Relaxed structures: Hf6InN

One point defect at a time was put into Hf6InN: N vacancy; In-on-Hf antisite; He interstitial. The perfect cell has 32 atoms. Its lattice was held, and the atoms relaxed.

A neutral N vacancy in Hf6InN (R-3), 32-atom cell, relaxed in r2SCAN:
{"group": "R-3", "cell": {"a": 8.455, "c": 30.415}, "sites": [["Hf", "18f", 0.0649, 0.8236, 0.0405], ["Hf", "18f", 0.066, 0.8181, 0.2907], ["Hf", "18f", 0.0699, 0.8235, 0.7901], ["Hf", "18f", 0.0719, 0.8244, 0.5404], ["In", "6c", 0, 0, 0.1257], ["In", "6c", 0, 0, 0.3751], ["N", "3b", 0, 0, 0.5], ["N", "6c", 0, 0, 0.251]]}

A neutral N vacancy in Hf6InN (R-3), 32-atom cell, relaxed in PBEsol:
{"group": "R-3", "cell": {"a": 8.38, "c": 30.22}, "sites": [["Hf", "18f", 0.0628, 0.8225, 0.0405], ["Hf", "18f", 0.0636, 0.8166, 0.2909], ["Hf", "18f", 0.0675, 0.8217, 0.7901], ["Hf", "18f", 0.0694, 0.8228, 0.5405], ["In", "6c", 0, 0, 0.1259], ["In", "6c", 0, 0, 0.3752], ["N", "3b", 0, 0, 0.5], ["N", "6c", 0, 0, 0.251]]}

A neutral In-on-Hf antisite in Hf6InN (R-3), 32-atom cell, relaxed in r2SCAN:
32
Lattice="-4.2276 7.3224 0 8.4552 0 0 4.2276 -2.4408 -10.1383" pbc="T T T"
Hf 3.792 0.616 -10.11
Hf 5.981 2.903 -10.119
Hf 2.881 3.738 -10.092
N 4.197 2.435 -8.859
In 2.826 -0.959 -7.598
In 8.364 0.061 -7.604
Hf 5.554 1.163 -7.643
Hf 2.392 1.999 -7.642
Hf 7.958 3.159 -7.586
Hf 4.697 4.238 -7.631
Hf 1.788 5.391 -7.56
N 0.056 4.855 -6.285
Hf 4.712 -0.674 -5.107
In 4.245 2.414 -5.062
Hf 1.369 3.51 -5.086
Hf 6.674 4.408 -5.128
Hf 1.795 0.466 -4.996
Hf 7.123 1.293 -5.035
Hf 3.757 5.479 -5.005
N 8.455 -0.016 -3.803
Hf 6.676 -0.497 -2.559
Hf 0.466 1.805 -2.574
Hf 5.585 6 -2.612
Hf 3.786 0.618 -2.492
Hf 6.044 2.948 -2.48
Hf 2.905 3.732 -2.498
In 0.017 4.872 -2.536
N 4.252 2.422 -1.27
Hf 4.668 4.256 -0.055
Hf 5.564 1.124 -0.024
Hf 2.448 1.934 -0.049
In -4.2 7.295 -0.043

A neutral In-on-Hf antisite in Hf6InN (R-3), 32-atom cell, relaxed in PBEsol:
32
Lattice="-4.19 7.2573 0 8.38 0 0 4.19 -2.4191 -10.0734" pbc="T T T"
Hf 3.728 0.619 -10.051
Hf 5.934 2.847 -10.058
Hf 2.882 3.722 -10.039
N 4.159 2.416 -8.801
In 8.287 0.062 -7.555
Hf 5.477 1.129 -7.587
Hf 2.365 2.001 -7.59
Hf 4.686 4.192 -7.578
In 2.822 -0.946 -7.55
Hf 7.857 3.143 -7.546
Hf 1.772 5.315 -7.519
N 0.058 4.809 -6.246
Hf 4.695 -0.674 -5.069
Hf 6.615 4.389 -5.09
Hf 1.783 0.43 -4.974
Hf 7.079 1.299 -5.004
In 4.205 2.392 -5.03
Hf 1.339 3.458 -5.043
Hf 3.696 5.444 -4.983
N 8.382 -0.016 -3.778
Hf 0.49 1.783 -2.552
Hf 5.518 5.93 -2.589
Hf 6.615 -0.457 -2.531
Hf 3.727 0.621 -2.478
Hf 5.993 2.892 -2.476
Hf 2.905 3.719 -2.49
In 0.018 4.83 -2.524
N 4.214 2.405 -1.261
Hf 5.489 1.106 -0.01
Hf 2.421 1.945 -0.046
Hf 4.651 4.213 -0.048
In -4.162 7.232 -0.042

A neutral He interstitial in Hf6InN (R-3), 32-atom cell, relaxed in r2SCAN:
33
Lattice="-4.2276 7.3224 0 8.4552 0 0 4.2276 -2.4408 -10.1383" pbc="T T T"
Hf 3.77 0.608 -10.104
Hf 6.022 2.934 -10.119
Hf 2.862 3.708 -10.091
N 4.217 2.42 -8.891
In 8.432 0.008 -7.729
Hf 5.58 1.131 -7.677
Hf 4.673 4.212 -7.683
Hf 2.955 -1.186 -7.645
Hf 2.425 1.879 -7.644
Hf 8.018 3.05 -7.598
Hf 1.823 5.411 -7.558
N 0.008 4.866 -6.368
He 9.539 -0.892 -5.691
Hf 4.65 -0.631 -5.128
In 4.256 2.437 -5.089
Hf 1.355 3.608 -5.141
Hf 6.687 4.276 -5.148
Hf 7.119 1.277 -5.047
Hf 3.747 5.469 -4.995
Hf 1.854 0.673 -4.894
N 8.474 -0.014 -3.799
Hf 6.66 -0.559 -2.607
Hf 0.416 1.821 -2.576
Hf 5.583 6.02 -2.564
Hf 3.818 0.586 -2.482
Hf 6.021 2.955 -2.518
Hf 2.87 3.694 -2.512
In -0.001 4.868 -2.547
N 4.228 2.412 -1.296
Hf 5.582 1.129 -0.064
Hf 2.42 1.895 -0.079
Hf 4.668 4.24 -0.097
In 4.23 7.299 -0.024

A neutral He interstitial in Hf6InN (R-3), 32-atom cell, relaxed in PBEsol:
33
Lattice="-4.19 7.2573 0 8.38 0 0 4.19 -2.4191 -10.0734" pbc="T T T"
Hf 5.973 2.879 -10.062
Hf 3.704 0.618 -10.05
Hf 2.862 3.7 -10.035
N 4.18 2.398 -8.834
In 8.357 0.011 -7.673
Hf 2.959 -1.148 -7.603
Hf 5.5 1.099 -7.616
Hf 2.395 1.89 -7.591
Hf 7.912 3.038 -7.56
Hf 4.659 4.16 -7.629
Hf 1.813 5.329 -7.522
N 0.009 4.823 -6.329
He 9.461 -0.946 -5.667
Hf 4.636 -0.638 -5.089
In 4.217 2.42 -5.056
Hf 1.322 3.555 -5.102
Hf 6.627 4.265 -5.105
Hf 7.079 1.286 -5.023
Hf 3.679 5.441 -4.966
Hf 1.84 0.635 -4.87
N 8.4 -0.012 -3.773
Hf 6.596 -0.516 -2.579
Hf 0.445 1.797 -2.552
Hf 3.755 0.595 -2.469
Hf 5.973 2.899 -2.506
Hf 2.867 3.686 -2.503
In 0 4.828 -2.531
Hf 5.516 5.947 -2.545
N 4.19 2.395 -1.282
Hf 5.506 1.098 -0.054
Hf 2.389 1.914 -0.071
Hf 4.657 4.196 -0.089
In 4.193 7.236 -0.027
